Relaxed structures: Mo3ReS4Te4

Biaxial strain was applied to Mo3ReS4Te4 in the (001) plane. Positive strain is tensile. Indices refer to the conventional cell of the ordered crystal (Pm). The atoms and the rest of the lattice relaxed, so that the only stress is the imposed one.

Mo3ReS4Te4 (Pm), unstable to distortion according to a learned potential, relaxed in r2SCAN+D3(BJ) (VASP):
{"group": "Pm", "cell": {"a": 5.95, "b": 3.287, "c": 13.093, "beta": 93.02}, "sites": [["Mo", "1a", 0.1759, 0, 0.998], ["Mo", "1a", 0.7235, 0, 0.4906], ["Mo", "1b", 0.7726, 0.5, 0.9884], ["Re", "1b", 0.3306, 0.5, 0.5004], ["S", "1a", 0.0955, 0, 0.4103], ["S", "1a", 0.56, 0, 0.0857], ["S", "1a", 0.8773, 0, 0.8669], ["S", "1b", 0.3747, 0.5, 0.8952], ["Te", "1a", 0.4716, 0, 0.6518], ["Te", "1b", 0.064, 0.5, 0.1537], ["Te", "1b", 0.5813, 0.5, 0.3365], ["Te", "1b", 0.9731, 0.5, 0.6224]]}

Mo3ReS4Te4 (Pm), unstable to distortion according to a learned potential, relaxed in rev-vdW-DF2 (Quantum ESPRESSO):
{"group": "Pm", "cell": {"a": 5.965, "b": 3.292, "c": 13.031, "beta": 93.06}, "sites": [["Mo", "1a", 0.1777, 0, 0.9989], ["Mo", "1a", 0.7214, 0, 0.4892], ["Mo", "1b", 0.7726, 0.5, 0.9886], ["Re", "1b", 0.3301, 0.5, 0.4992], ["S", "1a", 0.0942, 0, 0.4091], ["S", "1a", 0.56, 0, 0.0866], ["S", "1a", 0.8799, 0, 0.8659], ["S", "1b", 0.377, 0.5, 0.8952], ["Te", "1a", 0.4711, 0, 0.6547], ["Te", "1b", 0.0642, 0.5, 0.1574], ["Te", "1b", 0.5804, 0.5, 0.3317], ["Te", "1b", 0.9716, 0.5, 0.6234]]}

Mo3ReS4Te4 (Pm), +0.8% biaxial strain in the (001) plane, relaxed in r2SCAN+D3(BJ) (VASP):
{"group": "Pm", "cell": {"a": 5.997, "b": 3.313, "c": 13.0, "beta": 93.05}, "sites": [["Mo", "1a", 0.1759, 0, 0.9982], ["Mo", "1a", 0.7236, 0, 0.4903], ["Mo", "1b", 0.7721, 0.5, 0.9885], ["Re", "1b", 0.3307, 0.5, 0.5004], ["S", "1a", 0.0963, 0, 0.4107], ["S", "1a", 0.5599, 0, 0.0853], ["S", "1a", 0.8781, 0, 0.867], ["S", "1b", 0.3741, 0.5, 0.8954], ["Te", "1a", 0.4719, 0, 0.652], ["Te", "1b", 0.0634, 0.5, 0.154], ["Te", "1b", 0.5809, 0.5, 0.3361], ["Te", "1b", 0.9732, 0.5, 0.6222]]}

Mo3ReS4Te4 (Pm), +0.8% biaxial strain in the (001) plane, relaxed in rev-vdW-DF2 (Quantum ESPRESSO):
{"group": "Pm", "cell": {"a": 6.012, "b": 3.319, "c": 12.942, "beta": 93.12}, "sites": [["Mo", "1a", 0.1773, 0, 0.999], ["Mo", "1a", 0.7218, 0, 0.489], ["Mo", "1b", 0.7717, 0.5, 0.9885], ["Re", "1b", 0.3306, 0.5, 0.4993], ["S", "1a", 0.095, 0, 0.4097], ["S", "1a", 0.5596, 0, 0.0862], ["S", "1a", 0.88, 0, 0.8659], ["S", "1b", 0.3761, 0.5, 0.8955], ["Te", "1a", 0.4717, 0, 0.6549], ["Te", "1b", 0.0636, 0.5, 0.1575], ["Te", "1b", 0.5803, 0.5, 0.3314], ["Te", "1b", 0.972, 0.5, 0.6232]]}

Mo3ReS4Te4 (Pm), +1.6% biaxial strain in the (001) plane, relaxed in r2SCAN+D3(BJ) (VASP):
{"group": "Pm", "cell": {"a": 6.045, "b": 3.339, "c": 12.907, "beta": 93.11}, "sites": [["Mo", "1a", 0.1757, 0, 0.9983], ["Mo", "1a", 0.724, 0, 0.4902], ["Mo", "1b", 0.7712, 0.5, 0.9885], ["Re", "1b", 0.331, 0.5, 0.5004], ["S", "1a", 0.0971, 0, 0.4112], ["S", "1a", 0.5597, 0, 0.0849], ["S", "1a", 0.8784, 0, 0.8671], ["S", "1b", 0.3732, 0.5, 0.8955], ["Te", "1a", 0.4725, 0, 0.6521], ["Te", "1b", 0.0628, 0.5, 0.1541], ["Te", "1b", 0.5807, 0.5, 0.3357], ["Te", "1b", 0.9735, 0.5, 0.622]]}

Mo3ReS4Te4 (Pm), +1.6% biaxial strain in the (001) plane, relaxed in rev-vdW-DF2 (Quantum ESPRESSO):
{"group": "Pm", "cell": {"a": 6.06, "b": 3.345, "c": 12.843, "beta": 93.2}, "sites": [["Mo", "1a", 0.1771, 0, 0.9989], ["Mo", "1a", 0.7223, 0, 0.489], ["Mo", "1b", 0.7707, 0.5, 0.9884], ["Re", "1b", 0.3309, 0.5, 0.4994], ["S", "1a", 0.0958, 0, 0.4102], ["S", "1a", 0.5593, 0, 0.0857], ["S", "1a", 0.8803, 0, 0.8658], ["S", "1b", 0.3753, 0.5, 0.8955], ["Te", "1a", 0.4724, 0, 0.6552], ["Te", "1b", 0.0632, 0.5, 0.1575], ["Te", "1b", 0.5802, 0.5, 0.3311], ["Te", "1b", 0.9725, 0.5, 0.6233]]}

Mo3ReS4Te4 (Pm), +2.4% biaxial strain in the (001) plane, relaxed in r2SCAN+D3(BJ) (VASP):
{"group": "Pm", "cell": {"a": 6.092, "b": 3.365, "c": 12.81, "beta": 93.17}, "sites": [["Mo", "1a", 0.1752, 0, 0.9982], ["Mo", "1a", 0.7248, 0, 0.4901], ["Mo", "1b", 0.7699, 0.5, 0.9885], ["Re", "1b", 0.3315, 0.5, 0.5005], ["S", "1a", 0.0983, 0, 0.4116], ["S", "1a", 0.5593, 0, 0.0845], ["S", "1a", 0.8784, 0, 0.8671], ["S", "1b", 0.372, 0.5, 0.8957], ["Te", "1a", 0.4733, 0, 0.6524], ["Te", "1b", 0.0625, 0.5, 0.1542], ["Te", "1b", 0.5809, 0.5, 0.3353], ["Te", "1b", 0.9741, 0.5, 0.622]]}

Mo3ReS4Te4 (Pm), +2.4% biaxial strain in the (001) plane, relaxed in rev-vdW-DF2 (Quantum ESPRESSO):
{"group": "Pm", "cell": {"a": 6.108, "b": 3.371, "c": 12.742, "beta": 93.29}, "sites": [["Mo", "1a", 0.1766, 0, 0.9986], ["Mo", "1a", 0.7233, 0, 0.4892], ["Mo", "1b", 0.7692, 0.5, 0.9881], ["Re", "1b", 0.3315, 0.5, 0.4997], ["S", "1a", 0.097, 0, 0.4109], ["S", "1a", 0.5586, 0, 0.0851], ["S", "1a", 0.8801, 0, 0.8655], ["S", "1b", 0.374, 0.5, 0.8954], ["Te", "1a", 0.4734, 0, 0.6557], ["Te", "1b", 0.0624, 0.5, 0.1574], ["Te", "1b", 0.5805, 0.5, 0.3309], ["Te", "1b", 0.9734, 0.5, 0.6235]]}

Mo3ReS4Te4 (Pm), +2.4% biaxial strain in the (001) plane, other dimensions held, relaxed in r2SCAN+D3(BJ) (VASP):
{"group": "Pm", "cell": {"a": 6.093, "b": 3.365, "c": 13.094, "beta": 93.05}, "sites": [["Mo", "1a", 0.1752, 0, 0.9979], ["Mo", "1a", 0.7245, 0, 0.4906], ["Mo", "1b", 0.7709, 0.5, 0.9886], ["Re", "1b", 0.3311, 0.5, 0.5008], ["S", "1a", 0.0985, 0, 0.4133], ["S", "1a", 0.5595, 0, 0.0827], ["S", "1a", 0.8782, 0, 0.8692], ["S", "1b", 0.3722, 0.5, 0.8972], ["Te", "1a", 0.4724, 0, 0.6496], ["Te", "1b", 0.0627, 0.5, 0.1511], ["Te", "1b", 0.5814, 0.5, 0.3389], ["Te", "1b", 0.9734, 0.5, 0.62]]}

Mo3ReS4Te4 (Pm), +2.4% biaxial strain in the (001) plane, other dimensions held, relaxed in rev-vdW-DF2 (Quantum ESPRESSO):
{"group": "Pm", "cell": {"a": 6.108, "b": 3.371, "c": 13.032, "beta": 93.1}, "sites": [["Mo", "1a", 0.1777, 0, 0.9987], ["Mo", "1a", 0.722, 0, 0.4893], ["Mo", "1b", 0.7711, 0.5, 0.9886], ["Re", "1b", 0.3302, 0.5, 0.4996], ["S", "1a", 0.0966, 0, 0.4122], ["S", "1a", 0.5597, 0, 0.0837], ["S", "1a", 0.8812, 0, 0.8682], ["S", "1b", 0.3755, 0.5, 0.8975], ["Te", "1a", 0.4713, 0, 0.6523], ["Te", "1b", 0.0631, 0.5, 0.1545], ["Te", "1b", 0.5803, 0.5, 0.3343], ["Te", "1b", 0.9713, 0.5, 0.6211]]}
